Relaxed structures: K3B2Ta2NbO12

In K3B2Ta2NbO12, every K atom was replaced by Na or Tl. Each began in the structure of K3B2Ta2NbO12, and the atoms and the lattice relaxed within its symmetry.

Na3B2Ta2NbO12 (Amm2), unstable to distortion according to a learned potential, relaxed in PBEsol (VASP):
{"group": "Amm2", "cell": {"a": 3.867, "b": 15.085, "c": 8.711}, "sites": [["B", "4d", 0, 0.1666, 0.4996], ["Na", "2b", 0.5, 0, 0.4288], ["Na", "4e", 0.5, 0.2047, 0.7928], ["Nb", "2a", 0, 0, 0.7531], ["O", "2a", 0, 0, 0.1891], ["O", "2b", 0.5, 0, 0.733], ["O", "4d", 0, 0.0883, 0.5773], ["O", "4d", 0, 0.0945, 0.9041], ["O", "4d", 0, 0.1669, 0.3426], ["O", "4d", 0, 0.2449, 0.5777], ["O", "4e", 0.5, 0.1328, 0.1287], ["Ta", "4d", 0, 0.1243, 0.1251]]}

Tl3B2Ta2NbO12 (Amm2), relaxed in PBEsol (VASP):
{"group": "Amm2", "cell": {"a": 3.928, "b": 15.36, "c": 8.866}, "sites": [["B", "4d", 0, 0.167, 0.5001], ["Nb", "2a", 0, 0, 0.2454], ["O", "2a", 0, 0, 0.8248], ["O", "2b", 0.5, 0, 0.2634], ["O", "4d", 0, 0.087, 0.0877], ["O", "4d", 0, 0.0961, 0.4053], ["O", "4d", 0, 0.1551, 0.6544], ["O", "4d", 0, 0.2499, 0.9417], ["O", "4e", 0.5, 0.1309, 0.8699], ["Ta", "4d", 0, 0.1235, 0.8754], ["Tl", "2b", 0.5, 0, 0.5952], ["Tl", "4e", 0.5, 0.1989, 0.2012]]}

Tl3B2Ta2NbO12 (Amm2), held on the lattice of K3B2Ta2NbO12, relaxed in r2SCAN (VASP):
{"group": "Amm2", "cell": {"a": 3.907, "b": 15.279, "c": 8.819}, "sites": [["B", "4d", 0, 0.1671, 0.5001], ["Nb", "2a", 0, 0, 0.245], ["O", "2a", 0, 0, 0.8231], ["O", "2b", 0.5, 0, 0.2633], ["O", "4d", 0, 0.0878, 0.0883], ["O", "4d", 0, 0.0961, 0.4059], ["O", "4d", 0, 0.1554, 0.6542], ["O", "4d", 0, 0.2499, 0.4413], ["O", "4e", 0.5, 0.1307, 0.8699], ["Ta", "4d", 0, 0.1234, 0.8755], ["Tl", "2b", 0.5, 0, 0.5941], ["Tl", "4e", 0.5, 0.1999, 0.2019]]}

Tl3B2Ta2NbO12 (Amm2), held on the lattice of K3B2Ta2NbO12, relaxed in PBEsol (VASP):
{"group": "Amm2", "cell": {"a": 3.902, "b": 15.272, "c": 8.813}, "sites": [["B", "4d", 0, 0.1669, 0.5], ["Nb", "2a", 0, 0, 0.2459], ["O", "2a", 0, 0, 0.8235], ["O", "2b", 0.5, 0, 0.2642], ["O", "4d", 0, 0.0876, 0.0883], ["O", "4d", 0, 0.0956, 0.4059], ["O", "4d", 0, 0.1555, 0.6545], ["O", "4d", 0, 0.2499, 0.4406], ["O", "4e", 0.5, 0.1314, 0.8695], ["Ta", "4d", 0, 0.1236, 0.8755], ["Tl", "2b", 0.5, 0, 0.5953], ["Tl", "4e", 0.5, 0.1994, 0.2014]]}
